Relaxed structures: Ti3Sn

Biaxial strain was applied to Ti3Sn in the (0001) plane. Positive strain is tensile. The atoms and the rest of the lattice relaxed, so that the only stress is the imposed one.

Ti3Sn (P63/mmc), -2% biaxial strain in the (0001) plane, relaxed in r2SCAN (VASP):
{"group": "P6_3/mmc", "cell": {"a": 5.773, "c": 4.811}, "sites": [["Sn", "2c", "1/3", "2/3", 0.25], ["Ti", "6h", 0.1653, 0.3306, 0.75]]}

Ti3Sn (P63/mmc), -2% biaxial strain in the (0001) plane, relaxed in PBEsol (VASP):
{"group": "P6_3/mmc", "cell": {"a": 5.718, "c": 4.76}, "sites": [["Sn", "2c", "1/3", "2/3", 0.25], ["Ti", "6h", 0.1646, 0.3292, 0.75]]}

Ti3Sn (P63/mmc), -1% biaxial strain in the (0001) plane, relaxed in r2SCAN (VASP):
{"group": "P6_3/mmc", "cell": {"a": 5.832, "c": 4.782}, "sites": [["Sn", "2c", "1/3", "2/3", 0.25], ["Ti", "6h", 0.165, 0.33, 0.75]]}

Ti3Sn (P63/mmc), -1% biaxial strain in the (0001) plane, relaxed in PBEsol (VASP):
{"group": "P6_3/mmc", "cell": {"a": 5.777, "c": 4.729}, "sites": [["Sn", "2c", "1/3", "2/3", 0.25], ["Ti", "6h", 0.1643, 0.3287, 0.75]]}

Ti3Sn (P63/mmc), +1% biaxial strain in the (0001) plane, relaxed in r2SCAN (VASP):
{"group": "P6_3/mmc", "cell": {"a": 5.95, "c": 4.723}, "sites": [["Sn", "2c", "1/3", "2/3", 0.25], ["Ti", "6h", 0.1643, 0.3285, 0.75]]}

Ti3Sn (P63/mmc), +1% biaxial strain in the (0001) plane, relaxed in PBEsol (VASP):
{"group": "P6_3/mmc", "cell": {"a": 5.893, "c": 4.667}, "sites": [["Sn", "2c", "1/3", "2/3", 0.25], ["Ti", "6h", 0.1636, 0.3272, 0.75]]}

Ti3Sn (P63/mmc), +2% biaxial strain in the (0001) plane, relaxed in r2SCAN (VASP):
{"group": "P6_3/mmc", "cell": {"a": 6.009, "c": 4.693}, "sites": [["Sn", "2c", "1/3", "2/3", 0.25], ["Ti", "6h", 0.1638, 0.3276, 0.75]]}

Ti3Sn (P63/mmc), +2% biaxial strain in the (0001) plane, relaxed in PBEsol (VASP):
{"group": "P6_3/mmc", "cell": {"a": 5.952, "c": 4.637}, "sites": [["Sn", "2c", "1/3", "2/3", 0.25], ["Ti", "6h", 0.163, 0.3261, 0.75]]}

Ti3Sn (P63/mmc), +2% biaxial strain in the (0001) plane, other dimensions held, relaxed in r2SCAN (VASP):
{"group": "P6_3/mmc", "cell": {"a": 6.009, "c": 4.754}, "sites": [["Sn", "2c", "1/3", "2/3", 0.25], ["Ti", "6h", 0.1641, 0.3281, 0.75]]}

Ti3Sn (P63/mmc), +2% biaxial strain in the (0001) plane, other dimensions held, relaxed in PBEsol (VASP):
{"group": "P6_3/mmc", "cell": {"a": 5.952, "c": 4.698}, "sites": [["Sn", "2c", "1/3", "2/3", 0.25], ["Ti", "6h", 0.1633, 0.3266, 0.75]]}
